CrMnCoSi (F-43m)

The starting structure is a calculated one from the Open Quantum Materials Database.

How was it computed?
Structure relaxed by PBEsol in our DFT code. Also run on that structure: TASK (VASP). Relaxed separately: the machine-learned potential MACE-MPA-0 and r2SCAN (our DFT code).

Computing times, on virtual CPUs of a shared Intel Xeon server
Method | k-points | One run
PBEsol (our DFT code) | 12×12×12 | 63 s on 1 CPU
r2SCAN (our DFT code) | 12×12×12 | 59 s on 1 CPU
TASK (VASP) | 12×12×12 | not given
MACE-MPA-0 | n/a | under 1 s on 1 CPU
PBEsol+DMFT (w2dynamics) | 10×10×10 | not given
One run is the wall time to compute the 4-atom cell from scratch, at fixed geometry with those k-points, plus any analysis of its bands, orbitals and charges, which differs between methods. DMFT's k-points and times are for primitive cells, which can have fewer atoms, and one run covers its bands and all the iterations of its loop.

The formation energy's elemental references include antiferromagnetic fcc Mn. The Fermi velocity is from interpolated bands, which at times puts it 10 to 20% too low. TASK is a meta-GGA for band gaps, whose exchange depends strongly on the kinetic energy density, with LDA correlation. The density of states is a broadened average over interpolated bands, and can be 20% or more from the value at the Fermi level itself. Bulk CrMnCoSi was computed with parallel spins. At its relaxed geometry under PBEsol, one antiparallel start ends about 50 meV per magnetic atom higher, and no other order was tried.

Where are the atoms?
The crystal is cubic (F-43m). Its primitive cell in fractional coordinates:
a, b, c = 3.955, 3.955, 3.955 Å; α, β, γ = 60°, 60°, 60°
Si 0.25 0.25 0.25
Cr 0 0 0
Mn 0.75 0.75 0.75
Co 0.5 0.5 0.5

What is known of its stability?
At 0 K, PBEsol finds no imaginary vibration at the zone centre.

What does the calculation predict?
Property | Method and value
Formation energy (eV/atom) | MACE-MPA-0 gives −0.347
Spin moment per atom (μB) | r2SCAN gives 2.00, TASK gives 2.00
Volume per atom (Å³) | MACE-MPA-0 gives 11.15
Bulk modulus (GPa) | MACE-MPA-0 gives 157
Density of states at E_F (states/eV per atom) | r2SCAN gives 0.32, TASK gives 0.26
Mean Fermi velocity (10⁵ m/s) | r2SCAN gives 4.5, TASK gives 5.2

The hybrid HSE06 in our DFT code has no result, as its electronic state failed the program's own checks. Dynamical mean-field theory (PBEsol+DMFT in w2dynamics; U = 7.3 eV and J = 0.88 eV on Co d; U = 4.5 eV and J = 0.7 eV on Cr d; U = 6 eV and J = 0.76 eV on Mn d) describes the paramagnet at 600 K. Such results depend on U and J. The paramagnet is a bad metal, in which d electrons of Mn scatter too strongly to form quasiparticles, so it has no mass enhancement. It has unscreened d moments of up to 2.3 μB.